Crystal record: NaLiCa2H2Si2O8 (P1)

This crystal was built from NaCaHSiO4 (P21) by replacing 50% of the Na by Li in an ordered pattern.

How was it computed?
We optimised the atoms and lattice with plane-wave PBEsol in VASP. We then ran the hybrid HSE06@PBE (GPAW) on the result.

Computing times, on virtual CPUs of a shared server
Method | k-points | One run
PBEsol (VASP) | 5×4×5 | not given
r2SCAN (VASP) | 5×4×5 | not given
HSE06@PBE (GPAW) | 3×2×3 | 2.3 min on 4 CPUs
One run is the wall time to compute the 16-atom cell from scratch, at fixed geometry with those k-points, plus any analysis of its bands, orbitals and charges, which differs between methods.

The HSE06@PBE k-mesh misses a band edge, which was reached by a step of 0.10 eV along the PBEsol bands.

Where are the atoms?
The crystal is triclinic, P1 (No. 1), with a = 5.344 Å, b = 5.368 Å, c = 6.905 Å, α = 90.0°, β = 90.0°, γ = 64.6°. Its sites are H (0.014, 0.481, 0.994), (0.963, 0.534, 0.505); O (0.676, 0.148, 0.762), (0.321, 0.788, 0.261), (0.294, 0.699, 0.764), (0.776, 0.286, 0.260), (0.194, 0.314, 0.571), (0.774, 0.709, 0.055), (0.203, 0.307, 0.954), (0.783, 0.713, 0.449); Li (0.607, 0.792, 0.787); Na (0.366, 0.255, 0.266); Si (0.353, 0.372, 0.757), (0.656, 0.622, 0.252); Ca (0.014, 0.995, 0.515), (0.006, 0.985, 0.013).

What is known of its stability?
At 0 K, the machine-learned potential MACE-MPA-0+D3(BJ) finds no imaginary vibration in a supercell of 64 atoms. Its PBEsol energy of mixing from NaCaHSiO4 and LiCaHSiO4 in the P21 structure is +3 meV/atom.

What does the calculation predict?
Band gap (eV): PBEsol gives 4.75, HSE06@PBE gives 6.56
Formation energy (eV/atom): PBEsol gives −2.548
Volume per atom (Å³): PBEsol gives 11.18

In PBEsol the gap is indirect; the valence edge is mainly O p.